Tetragonal Pb2AsVO6 from first principles

Pb2AsVO6 was built from Pb2BiVO6 (P4/mmm; itself made from PbTiO3 by substitution) by replacing Bi by As.

How was it computed?
PBEsol: plane-wave DFT, gave the structure
PET-OMat-S: machine-learned potential, relaxed for itself

Computing times, on virtual CPUs of a shared Intel Xeon (Granite Rapids) server
Method | k-points | One run
PBEsol | 8×8×4 | 2.1 min on 1 CPU
r2SCAN | 8×8×4 | 2.7 min on 1 CPU
HSE06 | 4×4×2 | 4 min on 2 CPUs
PET-OMat-S | n/a | under 1 s on 1 CPU
One run is the wall time to compute the 10-atom cell from scratch, at fixed geometry with those k-points, plus any analysis of its bands, orbitals and charges, which differs between methods.

A machine-learned potential finds that this structure, once disturbed, distorts and gains at least 96 meV per atom. The density of states is a broadened average over interpolated bands, and can be 20% or more from the value at the Fermi level itself. Bulk Pb2AsVO6 was computed with parallel spins. At its relaxed geometry under PBEsol, the lower of two antiparallel starts ends within 15 meV per magnetic atom, so the true order is left open.

What does the calculation predict?
Property | Method and value
Formation energy (eV/atom) | PBEsol gives −1.493
Spin moment per atom (μB) | PBEsol gives 0.11
Volume per atom (Å³) | PBEsol gives 11.82, PET-OMat-S gives 12.45
Bulk modulus (GPa) | PET-OMat-S gives 155
Density of states at E_F (states/eV per atom) | PBEsol gives 0.24

It has no band gap in PBEsol, and the states at the Fermi level are mainly V d and O p.

What is known of its stability?
At 0 K, PET-OMat-S finds it unstable, with imaginary vibration at the zone centre (down to 130i cm⁻¹).

Where are the atoms?
The crystal is tetragonal (P4/mmm). Its primitive cell in extended XYZ format, in Å:
10
Lattice="3.8658 0 0 0 3.8658 0 0 0 7.9096" pbc="T T T"
O 0 1.933 0
O 1.933 0 0
O 1.933 1.933 5.924
O 0 1.933 3.955
O 1.933 0 3.955
O 1.933 1.933 1.985
V 1.933 1.933 0
Pb 0 0 5.967
Pb 0 0 1.943
As 1.933 1.933 3.955